SrCaPtCuAl4 (C2)

SrCaPtCuAl4 was modelled from Sr2PtCuAl4 (Amm2) by replacing 50% of the Sr by Ca in an ordered pattern, then rearranging the Ca and Sr atoms into a pattern of space group C2.

Method
We optimised the atoms and lattice with plane-wave r2SCAN in our DFT code, keeping the symmetry. We then ran the hybrid HSE06 (our DFT code) on the result. For comparison we relaxed it with PBEsol (our DFT code).

Computing times, on virtual CPUs of a shared AMD EPYC server
Method | k-points | One run
r2SCAN (our DFT code) | 4×4×5 | 2.6 min on 2 CPUs
r2SCAN (VASP) | 4×4×5 | not given
PBEsol (our DFT code) | 4×4×5 | 2.9 min on 1 CPU
r2SCAN+SOC (our DFT code) | 4×4×5 | 2.5 min on 6 CPUs
HSE06 (our DFT code) | 4×4×5 | 1.9 min on 12 CPUs
One run is the wall time to compute the 24-atom cell from scratch, at fixed geometry with those k-points, plus any analysis of its bands, orbitals and charges, which differs between methods.

HSE06 tends to make a metal's bands too wide and its moments too large, so a GGA is often nearer to measurement. The density of states is a broadened average over interpolated bands, and can be 20% or more from the value at the Fermi level itself. The k-mesh alone can make changes of about 3% in the density of states, so its trend here is hardly resolved.

Structure
data_SrCaPtCuAl4
_symmetry_space_group_name_H-M 'C2'
_symmetry_Int_Tables_number 5
_cell_length_a 12.501
_cell_length_b 11.06
_cell_length_c 8.343
_cell_angle_alpha 90
_cell_angle_beta 119.85
_cell_angle_gamma 90
loop_
_atom_site_label
_atom_site_fract_x
_atom_site_fract_y
_atom_site_fract_z
Al1 0.2309 0.222 0.1935
Al2 0.065 0.7318 0.1941
Al3 0.1026 0.2184 0.806
Al4 0.2286 0.3753 0.6865
Al5 0.1042 0.3696 0.314
Al6 0.4384 0.3827 0.3137
Cu1 0.3324 0.3289 0.4974
Cu2 0 0.3182 0.5
Ca1 0 0.9973 0
Sr1 0.1647 0.499 0.0022
Ca2 0.1679 0.0993 0.4971
Sr2 0 0.598 0.5
Pt1 0 0.2625 0
Pt2 0.334 0.275 0.0021

Properties
Method | Formation energy (eV/atom) | Volume per atom (Å³) | Density of states within 0.4 eV of E_F (states/eV per atom)
r2SCAN | −0.615 | 20.84 | 0.39
HSE06 | n/a | n/a | 0.35
PBEsol | −0.557 | 20.20 | 0.42

It has no band gap in r2SCAN. It has none in HSE06 either.

Stability
At 0 K, the machine-learned potential PET-OMAD-S finds no imaginary vibration at the zone centre. In r2SCAN another ordering, of space group C2, lies 3 meV/atom lower.